Relaxed structures: La2FeZnO6

In La2FeZnO6, one La atom in 8 was replaced by Ti or Sr. All runs used one cell of 40 atoms, in which the atoms and the lattice relaxed.

Ti substituting for La in La2FeZnO6 (R-3), 1 in 8, spin-polarized, relaxed in r2SCAN:
{"group": "R3", "cell": {"a": 11.072, "c": 13.539}, "sites": [["Fe", "3a", 0, 0, 0.5117], ["Fe", "9b", 0.1667, 0.3397, 0.83], ["La", "3a", 0, 0, 0.7447], ["La", "9b", 0.0057, 0.4979, 0.7501], ["La", "9b", 0.1673, 0.3397, 0.5778], ["O", "9b", 0.0009, 0.2149, 0.7447], ["O", "9b", 0.0017, 0.2863, 0.2311], ["O", "9b", 0.0046, 0.7107, 0.7678], ["O", "9b", 0.0376, 0.1552, 0.4167], ["O", "9b", 0.0687, 0.8823, 0.9157], ["O", "9b", 0.1675, 0.1579, 0.2585], ["O", "9b", 0.1697, 0.1289, 0.5859], ["O", "9b", 0.1865, 0.0672, 0.0695], ["Ti", "3a", 0, 0, 0.3047], ["Zn", "3a", 0, 0, 0.0053], ["Zn", "9b", 0.0089, 0.5051, 0.9969]]}

Ti substituting for La in La2FeZnO6 (R-3), 1 in 8, spin-polarized, relaxed in PBEsol:
{"group": "R3", "cell": {"a": 11.007, "c": 13.297}, "sites": [["Fe", "3a", 0, 0, 0.5088], ["Fe", "9b", 0.1674, 0.3392, 0.8296], ["La", "3a", 0, 0, 0.7398], ["La", "9b", 0.0088, 0.4989, 0.7486], ["La", "9b", 0.1659, 0.3395, 0.5759], ["O", "9b", 0.0007, 0.2845, 0.2344], ["O", "9b", 0.0034, 0.7094, 0.7638], ["O", "9b", 0.0349, 0.1498, 0.4231], ["O", "9b", 0.067, 0.8806, 0.9151], ["O", "9b", 0.119, 0.4479, 0.4123], ["O", "9b", 0.1599, 0.1229, 0.5846], ["O", "9b", 0.167, 0.1604, 0.2606], ["O", "9b", 0.187, 0.0678, 0.069], ["Ti", "3a", 0, 0, 0.3078], ["Zn", "3a", 0, 0, 0.003], ["Zn", "9b", 0.0079, 0.5068, 0.9964]]}

Sr substituting for La in La2FeZnO6 (R-3), 1 in 8, spin-polarized, relaxed in r2SCAN:
{"group": "R3", "cell": {"a": 11.111, "c": 13.32}, "sites": [["Fe", "3a", 0, 0, 0.5005], ["Fe", "9b", 0.1664, 0.8326, 0.8335], ["La", "3a", 0, 0, 0.7528], ["La", "9b", 0.0001, 0.5012, 0.7488], ["La", "9b", 0.0007, 0.5005, 0.2514], ["O", "9b", 0.0086, 0.2232, 0.7559], ["O", "9b", 0.0483, 0.1573, 0.423], ["O", "9b", 0.0518, 0.3841, 0.9191], ["O", "9b", 0.0528, 0.6668, 0.4131], ["O", "9b", 0.0552, 0.8824, 0.9145], ["O", "9b", 0.1122, 0.6759, 0.9097], ["O", "9b", 0.155, 0.1065, 0.5816], ["O", "9b", 0.178, 0.0571, 0.0816], ["Sr", "3a", 0, 0, 0.2492], ["Zn", "3a", 0, 0, 0.0021], ["Zn", "9b", 0.0022, 0.5006, 0.9997]]}

Sr substituting for La in La2FeZnO6 (R-3), 1 in 8, spin-polarized, relaxed in PBEsol (doubtful):
{"group": "R3", "cell": {"a": 10.986, "c": 13.09}, "sites": [["Fe", "3a", 0, 0, 0.5006], ["Fe", "9b", 0.0002, 0.5005, 0.5], ["La", "3a", 0, 0, 0.7505], ["La", "9b", 0.0004, 0.5014, 0.2509], ["La", "9b", 0.167, 0.833, 0.0822], ["O", "9b", 0.0078, 0.2234, 0.753], ["O", "9b", 0.0089, 0.7251, 0.7508], ["O", "9b", 0.0504, 0.1607, 0.4227], ["O", "9b", 0.0567, 0.8834, 0.9133], ["O", "9b", 0.057, 0.3805, 0.915], ["O", "9b", 0.1118, 0.6759, 0.913], ["O", "9b", 0.1579, 0.1078, 0.582], ["O", "9b", 0.1791, 0.0578, 0.0828], ["Sr", "3a", 0, 0, 0.2508], ["Zn", "3a", 0, 0, 0.0028], ["Zn", "9b", 0.0024, 0.5005, 0.9994]]}
